Co5PdNi4 (P3m1)

The starting structure is that of Co (P6_3/mmc), with 2/5 of the Co replaced by Ni and 1/10 of the Co replaced by Pd in one ordered arrangement.

PBEsol: plane-wave DFT (VASP), gave the structure
SevenNet-l3i5: machine-learned potential, relaxed for itself

Computing times, on virtual CPUs of a shared server
Method | k-points | One run
PBEsol (VASP) | 16×16×2 | 5.3 min on 6 CPUs
SevenNet-l3i5 | n/a | under 1 s on 1 CPU
One run is the wall time to compute the 10-atom cell from scratch, at fixed geometry with those k-points, plus any analysis of its bands, orbitals and charges, which differs between methods.

The density of states is a broadened average over interpolated bands, and can be 20% or more from the value at the Fermi level itself. The spins were started parallel, and another order may lie lower.

Property | Method and value
Formation energy (eV/atom) | PBEsol gives 0.049, SevenNet-l3i5 gives 0.030
Bulk modulus (GPa) | SevenNet-l3i5 gives 200
Density of states within 0.4 eV of E_F (states/eV per atom) | PBEsol gives 1.10

At 0 K, SevenNet-l3i5 finds no imaginary vibration at the zone centre. In PBEsol it is unstable against its elements.

The crystal is trigonal (P3m1). Its primitive cell in JSON:
{"lattice_angstrom": [[2.5026, 0.0, 0.0], [-1.2513, 2.1673, 0.0], [0.0, 0.0, 20.0926]], "species": ["Co", "Co", "Co", "Co", "Co", "Ni", "Ni", "Ni", "Ni", "Pd"], "fractional": [[0.6667, 0.3333, 0.1544], [0.6667, 0.3333, 0.3511], [0.3333, 0.6667, 0.4468], [0.3333, 0.6667, 0.6434], [0.6667, 0.3333, 0.9595], [0.3333, 0.6667, 0.0565], [0.3333, 0.6667, 0.2525], [0.6667, 0.3333, 0.5455], [0.6667, 0.3333, 0.74], [0.3333, 0.6667, 0.8504]]}